Relaxed structures: CsMnFeO6

The Mn and Fe atoms of CsMnFeO6 were arranged in different patterns on the sites that they share. All patterns used one cell of 18 atoms with 4 of these sites, and the atoms and the lattice relaxed.

CsMnFeO6 (P312), spin-polarized, relaxed in r2SCAN (VASP):
{"group": "P312", "cell": {"a": 4.905, "c": 6.604}, "sites": [["Cs", "1d", "1/3", "2/3", 0.5], ["Fe", "1e", "2/3", "1/3", 0], ["Mn", "1a", 0, 0, 0], ["O", "6l", 0.331, 0.0744, 0.8396]]}

CsMnFeO6 (P312), spin-polarized, relaxed in PBEsol (VASP):
{"group": "P312", "cell": {"a": 4.896, "c": 6.486}, "sites": [["Cs", "1b", 0, 0, 0.5], ["Fe", "1e", "2/3", "1/3", 0], ["Mn", "1c", "1/3", "2/3", 0], ["O", "6l", 0.0019, 0.4127, 0.1627]]}

CsMnFeO6 (P-31c), spin-polarized, not the ground state, relaxed in PBEsol (VASP):
{"group": "P-31c", "cell": {"a": 4.896, "c": 12.973}, "sites": [["Cs", "2b", 0, 0, 0], ["Fe", "2d", "1/3", "2/3", 0.75], ["Mn", "2c", "1/3", "2/3", 0.25], ["O", "12i", 0.0018, 0.4127, 0.3313]]}
